Relaxed structures: CsBa2

In CsBa2, a fraction x of the Ba atoms was replaced by Na. Every composition used one cell of 12 atoms with 8 of these sites, and the atoms and the lattice relaxed.

CsBa2 (P63/mmc), relaxed in LDA (GPAW):
{"group": "P6_3/mmc", "cell": {"a": 8.304, "c": 13.556}, "sites": [["Ba", "2a", 0, 0, 0], ["Ba", "6h", 0.1671, 0.3343, 0.75], ["Cs", "4f", "1/3", "2/3", 0.0613]]}

CsNa2 (P63/mmc), relaxed in LDA (GPAW):
{"group": "P6_3/mmc", "cell": {"a": 7.419, "c": 12.261}, "sites": [["Cs", "4f", "1/3", "2/3", 0.0623], ["Na", "2a", 0, 0, 0], ["Na", "6h", 0.166, 0.332, 0.75]]}
